Relaxed structures: Sr2ZrRuO6

Biaxial strain was applied to Sr2ZrRuO6 in the (001) plane. Positive strain is tensile. The atoms and the rest of the lattice relaxed, so that the only stress is the imposed one.

Sr2ZrRuO6 (I4/m), -2% biaxial strain in the (001) plane, spin-polarized, relaxed in PBEsol (Quantum ESPRESSO):
{"group": "I4/m", "cell": {"a": 5.517, "c": 8.173}, "sites": [["O", "4e", 0, 0, 0.2444], ["O", "8h", 0.1928, 0.7044, 0], ["Ru", "2a", 0, 0, 0], ["Sr", "4d", 0, 0.5, 0.25], ["Zr", "2b", 0, 0, 0.5]]}

Sr2ZrRuO6 (I4/m), -1% biaxial strain in the (001) plane, spin-polarized, relaxed in PBEsol (Quantum ESPRESSO):
{"group": "I4/m", "cell": {"a": 5.573, "c": 8.121}, "sites": [["O", "4e", 0, 0, 0.2444], ["O", "8h", 0.1975, 0.7092, 0], ["Ru", "2a", 0, 0, 0], ["Sr", "4d", 0, 0.5, 0.25], ["Zr", "2b", 0, 0, 0.5]]}

Sr2ZrRuO6 (I4/m), +1% biaxial strain in the (001) plane, spin-polarized, relaxed in PBEsol (Quantum ESPRESSO):
{"group": "I4/m", "cell": {"a": 5.686, "c": 8.029}, "sites": [["O", "4e", 0, 0, 0.2446], ["O", "8h", 0.2065, 0.7185, 0], ["Ru", "2a", 0, 0, 0], ["Sr", "4d", 0, 0.5, 0.25], ["Zr", "2b", 0, 0, 0.5]]}

Sr2ZrRuO6 (I4/m), +2% biaxial strain in the (001) plane, spin-polarized, relaxed in PBEsol (Quantum ESPRESSO):
{"group": "I4/m", "cell": {"a": 5.742, "c": 7.989}, "sites": [["O", "4e", 0, 0, 0.2447], ["O", "8h", 0.2104, 0.7226, 0], ["Ru", "2a", 0, 0, 0], ["Sr", "4d", 0, 0.5, 0.25], ["Zr", "2b", 0, 0, 0.5]]}

Sr2ZrRuO6 (I4/m), +2% biaxial strain in the (001) plane, other dimensions held, spin-polarized, relaxed in PBEsol (Quantum ESPRESSO):
{"group": "I4/m", "cell": {"a": 5.742, "c": 8.073}, "sites": [["O", "4e", 0, 0, 0.2445], ["O", "8h", 0.2097, 0.7216, 0], ["Ru", "2a", 0, 0, 0], ["Sr", "4d", 0, 0.5, 0.25], ["Zr", "2b", 0, 0, 0.5]]}
